Computed properties of Cu2Zn4AlSi (P-6m2)

Cu2Zn4AlSi was derived from Pt2Zn4AlSi (P-6m2) by replacing Pt by Cu.

r2SCAN: meta-GGA DFT (our DFT code), gave the structure
PBEsol: plane-wave DFT (our DFT code), relaxed for itself
SevenNet-l3i5: machine-learned potential, relaxed for itself

Computing times, on virtual CPUs of a shared AMD EPYC server
Method | k-points | One run
r2SCAN (our DFT code) | 11×11×5 | 66 s on 1 CPU
r2SCAN (VASP) | 11×11×5 | not given
PBEsol (our DFT code) | 11×11×5 | 44 s on 1 CPU
TASK (VASP) | 11×11×5 | not given
r2SCAN+SOC (our DFT code) | 11×11×5 | 2.1 min on 1 CPU
HSE06 (our DFT code) | 9×9×4 | 62 s on 6 CPUs
HSE12s (our DFT code) | 9×9×4 | 78 s on 6 CPUs
SevenNet-l3i5 | n/a | under 1 s on 1 CPU
One run is the wall time to compute the 8-atom cell from scratch, at fixed geometry with those k-points, plus any analysis of its bands, orbitals and charges, which differs between methods.

The density of states is a broadened average over interpolated bands, and can be 20% or more from the value at the Fermi level itself.

The crystal is hexagonal (P-6m2). Its primitive cell in JSON:
{"lattice_angstrom": [[4.1192, 0.0, 0.0], [-2.0596, 3.5673, 0.0], [0.0, 0.0, 7.7719]], "species": ["Al", "Si", "Zn", "Zn", "Zn", "Zn", "Cu", "Cu"], "fractional": [[0.6667, 0.3333, 0.0], [0.6667, 0.3333, 0.5], [0.0, 0.0, 0.3221], [0.0, 0.0, 0.6779], [0.3333, 0.6667, 0.1676], [0.3333, 0.6667, 0.8324], [0.0, 0.0, 0.0], [0.3333, 0.6667, 0.5]]}

At 0 K, PBEsol finds an imaginary vibration in a supercell of 256 atoms, which may only come from too few k-points. In r2SCAN it is unstable against its elements.

Property | r2SCAN | PBEsol | SevenNet-l3i5
Formation energy (eV/atom) | 0.069 | 0.044 | 0.015
Volume per atom (Å³) | 14.28 | 14.11 | 14.73
Bulk modulus (GPa) | n/a | 104 | n/a
Density of states at E_F (states/eV per atom) | 0.27 | 0.29 | n/a
Highest phonon at Γ (cm⁻¹) | n/a | 346 | 321

It has no band gap in r2SCAN. It has none in HSE06 or HSE12s either.